Computed properties of NiPd (P4/nmm)

This crystal was built from Pt (Fm-3m) by replacing Pt by Pd, then making a 2 + 2 superlattice of Pd and Ni (001) planes.

We optimised the atoms and lattice with plane-wave PBE in VASP, keeping the symmetry. For comparison we relaxed it with the machine-learned potential MACE-MPA-0.

Computing times, on virtual CPUs of a shared server
Method | k-points | One run
PBE (VASP) | 14×14×5 | 2.6 min on 1 CPU
MACE-MPA-0 | n/a | under 1 s on 1 CPU
One run is the wall time to compute the 4-atom cell from scratch, at fixed geometry with those k-points, plus any analysis of its bands, orbitals and charges, which differs between methods.

The density of states is a broadened average over interpolated bands, and can be 20% or more from the value at the Fermi level itself. Bulk NiPd (2 + 2 superlattice) was computed with parallel spins. At its relaxed geometry under PBE, the lower of two antiparallel starts ends within 15 meV per magnetic atom, so the true order is left open.

The crystal is tetragonal (P4/nmm). Its primitive cell in POSCAR format:
NiPd
1.0
0 -2.7075 0
-2.7075 0 0
0 0 -7.2036
Ni Pd
2 2
Direct
0 0 0.9796
0.5 0.5 0.7704
0 0 0.52
0.5 0.5 0.23

Property | PBE | MACE-MPA-0
Formation energy (eV/atom) | 0.012 | 0.006
Spin moment per atom (μB) | 0.48 | n/a
Volume per atom (Å³) | 13.20 | 13.27
Bulk modulus (GPa) | n/a | 180
Density of states within 0.4 eV of E_F (states/eV per atom) | 1.41 | n/a

It has no band gap in PBE, and the states at the Fermi level are mainly Ni d and Pd d.

A sample of this composition has been made, with a cell that fits Fm-3m (quoted by Loria et al., 2018).

At 0 K, PBE finds no imaginary vibration at the zone centre.